Relaxed structures: BaAl4

Superlattices of BaAl4 and BaGa4 were built with (110) interfaces. Each has n planes of Al and then n of Ga, and n was varied. Each stands free: its atoms and lattice relaxed, so the two kinds of layer share one in-plane lattice. The two pure crystals are given unstrained, in the same structure.

BaAl2Ga2 (I4/mmm), 1 + 1 superlattice, relaxed in PBEsol:
{"group": "I4/mmm", "cell": {"a": 4.574, "c": 10.739}, "sites": [["Al", "4e", 0, 0, 0.3758], ["Ba", "2a", 0, 0, 0], ["Ga", "4d", 0, 0.5, 0.25]]}

BaGa4 (I4/mmm), relaxed in PBEsol:
{"group": "I4/mmm", "cell": {"a": 4.538, "c": 10.556}, "sites": [["Ba", "2a", 0, 0, 0], ["Ga", "4d", 0, 0.5, 0.25], ["Ga", "4e", 0, 0, 0.3785]]}
